Relaxed structures: MgCd2ZnTe4

In MgCd2ZnTe4, one Mg atom in 4 was replaced by Ag or In. All runs used one cell of 32 atoms, in which the atoms and the lattice relaxed.

MgCd2ZnTe4 (P1), relaxed in r2SCAN:
32
Lattice="-7.1782 -3.2159 -0.0329 -1.3845 3.2157 -11.4706 7.1783 -9.648 0.0326" pbc="T T T"
Cd -3.508 -0.806 -10.768
Cd 3.67 -4.023 -10.735
Te 1.395 -2.49 -9.988
Te -5.783 0.727 -10.021
Zn -0.685 -4.014 -9.359
Zn -7.864 -0.798 -9.391
Te 4.431 -5.725 -8.598
Te -2.747 -2.509 -8.63
Mg 2.182 -7.24 -7.909
Mg -4.996 -4.024 -7.941
Te 0.035 -5.553 -7.305
Te -7.143 -2.337 -7.338
Cd -2.086 -7.232 -6.46
Cd -2.086 -0.8 -6.46
Te -4.281 -5.583 -5.752
Te 2.897 -8.799 -5.719
Cd 0.702 -10.447 -5.011
Cd 0.702 -4.015 -5.01
Te -1.419 -8.769 -4.166
Te -1.42 -2.337 -4.166
Mg -3.567 -4.024 -3.562
Mg 3.611 -7.24 -3.529
Te -5.816 -2.509 -2.874
Te 1.363 -5.725 -2.841
Zn -0.699 -7.23 -2.113
Zn -0.699 -0.798 -2.113
Te 4.399 -8.921 -1.45
Te -2.78 -5.705 -1.483
Cd 2.124 -10.454 -0.703
Cd 2.124 -4.022 -0.703
Te 0 -8.7 -0.001
Te 0 -2.268 0

MgCd2ZnTe4 (P1), relaxed in PBEsol:
32
Lattice="-7.1261 -3.1886 -0.0386 -1.3842 3.1888 -11.3676 7.1262 -9.5663 0.0387" pbc="T T T"
Cd -3.491 -0.799 -10.673
Cd 3.635 -3.988 -10.634
Te 1.375 -2.477 -9.909
Te -5.751 0.712 -9.948
Zn -0.691 -3.981 -9.278
Zn -7.818 -0.793 -9.317
Te -2.726 -2.477 -8.555
Te 4.4 -5.666 -8.517
Mg -4.968 -3.987 -7.877
Mg 2.158 -7.176 -7.838
Te -7.108 -2.308 -7.274
Te 0.018 -5.497 -7.235
Cd -2.073 -7.17 -6.403
Cd -2.073 -0.792 -6.403
Te 2.871 -8.74 -5.665
Te -4.255 -5.551 -5.703
Cd 0.69 -10.359 -4.964
Cd 0.69 -3.981 -4.964
Te -1.402 -8.686 -4.133
Te -1.402 -2.309 -4.133
Mg 3.584 -7.176 -3.49
Mg -3.542 -3.987 -3.529
Te -5.784 -2.477 -2.851
Te 1.342 -5.666 -2.812
Zn -0.693 -7.17 -2.09
Zn -0.693 -0.793 -2.09
Te -2.759 -5.666 -1.459
Te 4.367 -8.855 -1.42
Cd 2.107 -10.365 -0.694
Cd 2.107 -3.988 -0.694
Te 0 -8.633 -0.001
Te 0 -2.256 -0.001

MgCd2ZnTe4 (P1), relaxed in HSE06:
32
Lattice="-7.191 -3.2204 -0.0343 -1.3888 3.2195 -11.4927 7.1901 -9.6593 0.034" pbc="T T T"
Cd 3.669 -4.028 -10.754
Cd -3.521 -0.808 -10.788
Te 1.401 -2.485 -10.006
Te -5.789 0.734 -10.04
Zn -0.688 -4.021 -9.372
Zn -7.878 -0.802 -9.406
Te 4.429 -5.726 -8.611
Te -2.761 -2.507 -8.646
Mg -5.006 -4.028 -7.954
Mg 2.185 -7.247 -7.92
Te 0.034 -5.567 -7.308
Te -7.156 -2.347 -7.342
Cd -2.097 -7.24 -6.473
Cd -2.096 -0.801 -6.473
Te -4.29 -5.59 -5.764
Te 2.9 -8.809 -5.73
Cd 0.706 -10.461 -5.02
Cd 0.707 -4.021 -5.02
Te -1.424 -8.786 -4.185
Te -1.423 -2.346 -4.185
Mg -3.574 -4.028 -3.574
Mg 3.616 -7.247 -3.54
Te -5.819 -2.507 -2.882
Te 1.372 -5.727 -2.848
Zn -0.702 -7.24 -2.121
Zn -0.702 -0.801 -2.121
Te 4.399 -8.924 -1.453
Te -2.791 -5.705 -1.487
Cd 2.131 -10.468 -0.705
Cd 2.131 -4.028 -0.705
Te -0.001 -8.721 0
Te 0 -2.281 0

Ag substituting for Mg in MgCd2ZnTe4 (P1), 1 in 4, relaxed in r2SCAN:
32
Lattice="-7.1449 -3.1998 -0.043 -1.3984 3.2092 -11.461 7.1712 -9.658 0.0339" pbc="T T T"
Te -1.393 -5.488 -11.462
Te -1.392 0.944 -11.46
Cd 3.605 -4.035 -10.72
Cd -3.498 -0.822 -10.743
Te 1.384 -2.475 -9.957
Te -5.772 0.727 -10.022
Zn -0.686 -4.013 -9.352
Zn -7.853 -0.793 -9.375
Te 4.415 -5.72 -8.588
Te -2.729 -2.513 -8.617
Ag -4.974 -3.992 -7.952
Mg 2.182 -7.251 -7.904
Te -7.097 -2.323 -7.362
Te 0.046 -5.552 -7.304
Cd -2.064 -0.8 -6.472
Cd -2.091 -7.214 -6.445
Te -4.239 -5.549 -5.771
Te 2.903 -8.82 -5.721
Cd 0.691 -10.464 -5.036
Cd 0.739 -3.995 -5.028
Te -1.398 -8.766 -4.163
Te -1.4 -2.338 -4.175
Mg -3.546 -4.032 -3.573
Mg 3.599 -7.252 -3.528
Te -5.79 -2.497 -2.889
Te 1.362 -5.722 -2.849
Zn -0.69 -7.225 -2.111
Zn -0.696 -0.808 -2.119
Te 4.398 -8.936 -1.454
Te -2.764 -5.701 -1.474
Cd 2.121 -10.461 -0.708
Cd 2.118 -4.049 -0.685

Ag substituting for Mg in MgCd2ZnTe4 (P1), 1 in 4, relaxed in PBEsol:
32
Lattice="-7.0844 -3.1706 -0.0456 -1.3911 3.1791 -11.3547 7.1101 -9.569 0.036" pbc="T T T"
Te -1.385 -5.441 -11.353
Te -1.382 0.925 -11.353
Cd 3.57 -3.994 -10.615
Cd -3.469 -0.817 -10.643
Te 1.374 -2.444 -9.854
Te -5.728 0.709 -9.944
Zn -0.689 -3.966 -9.267
Zn -7.789 -0.795 -9.29
Te 4.386 -5.66 -8.506
Te -2.728 -2.495 -8.535
Ag -4.939 -3.957 -7.882
Mg 2.157 -7.182 -7.833
Te -7.029 -2.316 -7.298
Te 0.031 -5.489 -7.231
Cd -2.076 -7.145 -6.385
Cd -2.047 -0.796 -6.423
Te 2.877 -8.757 -5.669
Te -4.215 -5.497 -5.743
Cd 0.677 -10.373 -4.995
Cd 0.731 -3.956 -4.979
Te -1.378 -8.677 -4.133
Te -1.381 -2.307 -4.144
Mg 3.569 -7.186 -3.493
Mg -3.518 -3.996 -3.545
Te -5.751 -2.463 -2.863
Te 1.343 -5.657 -2.819
Zn -0.681 -7.161 -2.088
Zn -0.689 -0.803 -2.094
Te -2.74 -5.656 -1.453
Te 4.361 -8.86 -1.423
Cd 2.101 -10.363 -0.7
Cd 2.104 -4.015 -0.674

Ag substituting for Mg in MgCd2ZnTe4 (P1), 1 in 4, relaxed in HSE06:
32
Lattice="-7.1517 -3.2006 -0.0391 -1.3926 3.2085 -11.5083 7.1803 -9.6654 0.0266" pbc="T T T"
Te -1.382 -5.504 -11.511
Te -1.379 0.932 -11.509
Cd 3.613 -4.044 -10.774
Cd -3.498 -0.821 -10.791
Te -5.765 0.735 -10.059
Te 1.405 -2.468 -10.008
Zn -0.678 -4.021 -9.389
Zn -7.854 -0.8 -9.405
Te -2.725 -2.499 -8.657
Te 4.418 -5.721 -8.63
Ag -4.973 -4.001 -7.976
Mg 2.188 -7.257 -7.937
Te -7.101 -2.33 -7.371
Te 0.051 -5.562 -7.324
Cd -2.096 -7.222 -6.476
Cd -2.073 -0.805 -6.493
Te 2.908 -8.826 -5.752
Te -4.239 -5.554 -5.787
Cd 0.696 -10.474 -5.057
Cd 0.747 -4.004 -5.05
Te -1.4 -8.777 -4.195
Te -1.398 -2.347 -4.203
Mg 3.603 -7.262 -3.554
Mg -3.549 -4.036 -3.59
Te 1.374 -5.723 -2.867
Te -5.783 -2.488 -2.897
Zn -0.692 -7.235 -2.126
Zn -0.693 -0.812 -2.132
Te 4.402 -8.934 -1.468
Te -2.769 -5.693 -1.479
Cd 2.132 -10.469 -0.714
Cd 2.128 -4.057 -0.698

In substituting for Mg in MgCd2ZnTe4 (P1), 1 in 4, relaxed in r2SCAN:
32
Lattice="-7.2228 -3.2423 -0.0343 -1.389 3.2281 -11.5051 7.2119 -9.7025 0.0266" pbc="T T T"
Cd 3.705 -4.097 -10.831
Cd -3.518 -0.779 -10.817
Te 1.395 -2.591 -10.124
Te -5.814 0.726 -10.05
Zn -0.68 -4.091 -9.42
Zn -7.927 -0.776 -9.435
Te -2.631 -2.44 -8.682
Te 4.432 -5.751 -8.639
In -5.012 -4.036 -7.979
Mg 2.187 -7.287 -7.942
Te 0.021 -5.607 -7.34
Te -7.267 -2.253 -7.31
Cd -2.085 -7.314 -6.488
Cd -2.102 -0.775 -6.434
Te 2.891 -8.837 -5.734
Te -4.293 -5.713 -5.678
Cd 0.692 -10.461 -4.978
Cd 0.677 -4.093 -5.022
Te -1.458 -8.814 -4.151
Te -1.425 -2.375 -4.187
Mg 3.615 -7.279 -3.537
Mg -3.58 -4.055 -3.545
Te -5.847 -2.541 -2.894
Te 1.349 -5.776 -2.834
Zn -0.722 -7.274 -2.102
Zn -0.692 -0.814 -2.144
Te 4.416 -9.016 -1.499
Te -2.8 -5.738 -1.456
Cd 2.13 -10.533 -0.725
Cd 2.12 -4.028 -0.729
Te -0.014 -8.788 -0.017
Te 0.01 -2.257 -0.008

In substituting for Mg in MgCd2ZnTe4 (P1), 1 in 4, relaxed in PBEsol:
32
Lattice="-7.1658 -3.2169 -0.0382 -1.3846 3.2026 -11.4035 7.1495 -9.6143 0.0343" pbc="T T T"
Cd 3.667 -4.05 -10.719
Cd -3.502 -0.774 -10.73
Te 1.37 -2.56 -10.028
Te -5.777 0.713 -9.979
Zn -7.866 -0.778 -9.363
Zn -0.693 -4.051 -9.333
Te 4.4 -5.691 -8.556
Te -2.633 -2.415 -8.606
Mg 2.161 -7.219 -7.87
In -4.979 -4.008 -7.907
Te 0.003 -5.546 -7.268
Te -7.211 -2.244 -7.253
Cd -2.073 -7.246 -6.432
Cd -2.085 -0.774 -6.381
Te 2.865 -8.772 -5.678
Te -4.27 -5.672 -5.635
Cd 0.664 -4.056 -4.972
Cd 0.682 -10.373 -4.938
Te -1.405 -2.342 -4.152
Te -1.439 -8.73 -4.124
Mg 3.586 -7.209 -3.496
Mg -3.554 -4.012 -3.514
Te -5.813 -2.507 -2.868
Te 1.329 -5.712 -2.8
Zn -0.715 -7.214 -2.083
Zn -0.688 -0.803 -2.118
Te 4.374 -8.936 -1.459
Te -2.781 -5.7 -1.441
Cd 2.106 -10.436 -0.714
Cd 2.102 -3.987 -0.716
Te -0.018 -8.714 -0.014
Te 0.004 -2.246 -0.007

In substituting for Mg in MgCd2ZnTe4 (P1), 1 in 4, relaxed in HSE06:
32
Lattice="-7.231 -3.2391 -0.0364 -1.3957 3.2297 -11.5344 7.2318 -9.719 0.0251" pbc="T T T"
Cd 3.711 -4.109 -10.858
Cd -3.533 -0.785 -10.841
Te 1.411 -2.581 -10.144
Te -5.818 0.738 -10.077
Zn -7.939 -0.777 -9.459
Zn -0.675 -4.098 -9.441
Te 4.438 -5.759 -8.662
Te -2.654 -2.451 -8.701
Mg 2.197 -7.299 -7.96
In -5.03 -4.037 -7.989
Te 0.031 -5.619 -7.35
Te -7.277 -2.26 -7.319
Cd -2.085 -7.321 -6.511
Cd -2.119 -0.779 -6.453
Te 2.901 -8.853 -5.751
Te -4.288 -5.707 -5.701
Cd 0.699 -10.475 -4.989
Cd 0.688 -4.093 -5.037
Te -1.457 -8.825 -4.178
Te -1.423 -2.381 -4.211
Mg 3.625 -7.29 -3.555
Mg -3.58 -4.055 -3.555
Te 1.365 -5.778 -2.853
Te -5.843 -2.533 -2.902
Zn -0.693 -0.818 -2.151
Zn -0.718 -7.282 -2.114
Te 4.428 -9.018 -1.508
Te -2.805 -5.735 -1.462
Cd 2.15 -10.545 -0.729
Cd 2.128 -4.039 -0.737
Te 0 -8.805 -0.021
Te 0.012 -2.276 -0.008
